Relaxed structures: GaAl6

In GaAl6, every Ga atom was replaced by Si, In or Sn. Each began in the structure of GaAl6, and the atoms and the lattice relaxed within its symmetry.

SiAl6 (C2/m), relaxed in PBEsol (VASP):
{"group": "C2/m", "cell": {"a": 9.311, "b": 2.82, "c": 8.485, "beta": 95.99}, "sites": [["Al", "4i", 0.0705, 0, 0.2796], ["Al", "4i", 0.1425, 0.5, 0.5708], ["Al", "4i", 0.2131, 0, 0.8598], ["Si", "2b", 0, 0.5, 0]]}

SiAl6 (C2/m), held on the lattice of GaAl6, relaxed in PBEsol (VASP):
{"group": "C2/m", "cell": {"a": 9.419, "b": 2.857, "c": 8.531, "beta": 95.49}, "sites": [["Al", "4i", 0.0709, 0, 0.2793], ["Al", "4i", 0.1423, 0.5, 0.5706], ["Al", "4i", 0.2123, 0, 0.8599], ["Si", "2b", 0, 0.5, 0]]}
